Pd3SnSe5 (R3)

Pd3SnSe5 was modelled from Pt3TeSe5 (R3; itself made from PtSe2 by substitution) by replacing Pt by Pd, then replacing Te by Sn.

We optimised the atoms and lattice with plane-wave PBEsol in our DFT code, keeping the symmetry. For comparison we relaxed it with the hybrid HSE06 (our DFT code), the machine-learned potential MACE-MPA-0 and r2SCAN (our DFT code).

Computing times, on virtual CPUs of a shared Intel Xeon server
Method | k-points | One run
PBEsol (our DFT code) | 6×6×6 | 3.4 min on 1 CPU
r2SCAN (our DFT code) | 6×6×6 | 3.7 min on 1 CPU
HSE06 (our DFT code) | 6×6×6 | 2.4 min on 16 CPUs
HSE06 (VASP) | 6×6×6 | not given
MACE-MPA-0 | n/a | under 1 s on 1 CPU
One run is the wall time to compute the 9-atom cell from scratch, at fixed geometry with those k-points, plus any analysis of its bands, orbitals and charges, which differs between methods. HSE06 (VASP) takes its exact exchange from every second k-point along each axis.

HSE06 tends to make a metal's bands too wide and its moments too large, so a GGA is often nearer to measurement. The density of states is a broadened average over interpolated bands, and can be 20% or more from the value at the Fermi level itself.

data_Pd3SnSe5
_symmetry_space_group_name_H-M 'R3'
_symmetry_Int_Tables_number 146
_cell_length_a 6.564
_cell_length_b 6.564
_cell_length_c 14.232
_cell_angle_alpha 90
_cell_angle_beta 90
_cell_angle_gamma 120
loop_
_atom_site_label
_atom_site_fract_x
_atom_site_fract_y
_atom_site_fract_z
Se1 0.3506 0.0181 0.2416
Se2 0 0 0.4207
Se3 0 0 0.7554
Sn1 0 0 0.103
Pd1 0.3255 0.3304 0.332

At 0 K, PBEsol finds no imaginary vibration at the zone centre.

Property | PBEsol | HSE06 | MACE-MPA-0 | r2SCAN
Formation energy (eV/atom) | −0.344 | −0.329 | −0.312 | −0.314
Volume per atom (Å³) | 19.67 | 20.23 | 20.72 | 20.48
Bulk modulus (GPa) | 75 | n/a | 57 | 60
Density of states at E_F (states/eV per atom) | 0.39 | 0.29 | n/a | 0.39
Shear modulus (GPa) | 25 | n/a | 20 | 19
Debye temperature from elasticity (K) | 221 | n/a | 200 | 197
Highest phonon at Γ (cm⁻¹) | 211 | n/a | 181 | 207

It has no band gap in PBEsol. It has none in HSE06 either.